Relaxed structures: Fe2PAsSe6

Sheets with different numbers of (001) layers were taken from layered Fe2PAsSe6, stacked as in the bulk. Indices refer to the conventional cell of the ordered crystal (Cm). Each sheet stands free in vacuum, and its atoms and in-plane lattice relaxed.

A sheet of Fe2PAsSe6 (Cm), 1 layer, relaxed in rev-vdW-DF2 (VASP):
10
Lattice="6.2249 0 0 -3.1125 5.391 0 0 0 16.0974" pbc="T T F"
As 0 0 6.495
Se 3.654 0 6.784
Se 1.285 2.226 6.784
Se -1.827 3.165 6.784
Fe 3.112 1.797 8.173
Fe 0 3.594 8.173
P 0 0 8.855
Se 2.158 0 9.584
Se -1.079 1.869 9.584
Se 2.034 3.522 9.584

A sheet of Fe2PAsSe6 (Cm), 2 layers, relaxed in rev-vdW-DF2 (VASP) (doubtful):
20
Lattice="6.2294 0 0 -3.1147 5.3969 0 0 0 22.2007" pbc="T T F"
As 0.009 0 6.483
Se 3.664 0 6.762
Se 1.296 2.236 6.762
Se -1.818 3.161 6.762
Fe 3.122 1.807 8.17
Fe 0.007 3.59 8.17
P 6.213 0 8.844
Se 2.185 0 9.51
Se -1.084 1.888 9.567
Se 2.031 3.509 9.567
As 2.146 0 12.626
Se 5.813 0 12.897
Se 3.43 2.225 12.9
Se 0.315 3.172 12.9
Fe -0.967 1.798 14.276
Fe 2.147 3.599 14.276
P 2.149 0 15.01
Se 4.318 0 15.717
Se 1.064 1.88 15.717
Se 4.179 3.517 15.717
